Relaxed structures: Ga2AlBN4

In Ga2AlBN4, every N atom was replaced by P, As or Sb. Each began in the structure of Ga2AlBN4, and the atoms and the lattice relaxed within its symmetry.

Ga2AlBP4 (R3m), relaxed in PBEsol (VASP):
{"group": "R3m", "cell": {"a": 3.693, "c": 36.602}, "sites": [["Al", "3a", 0, 0, 0.2501], ["B", "3a", 0, 0, 0.7518], ["Ga", "3a", 0, 0, 0.0048], ["Ga", "3a", 0, 0, 0.4955], ["P", "3a", 0, 0, 0.0689], ["P", "3a", 0, 0, 0.3144], ["P", "3a", 0, 0, 0.5592], ["P", "3a", 0, 0, 0.8052]]}
